Relaxed structures: TiAl2

A uniaxial stress strained TiAl2 along [010]. Positive strain is tensile. The atoms and the rest of the lattice relaxed, so that the only stress is the imposed one.

TiAl2 (Cmmm), -2% uniaxial strain along [010], relaxed in PBE (VASP):
{"group": "Cmmm", "cell": {"a": 3.948, "b": 11.905, "c": 4.029}, "sites": [["Al", "2b", 0, 0.5, 0], ["Al", "2d", 0, 0, 0.5], ["Al", "4j", 0, 0.3274, 0.5], ["Ti", "4i", 0, 0.1565, 0]]}
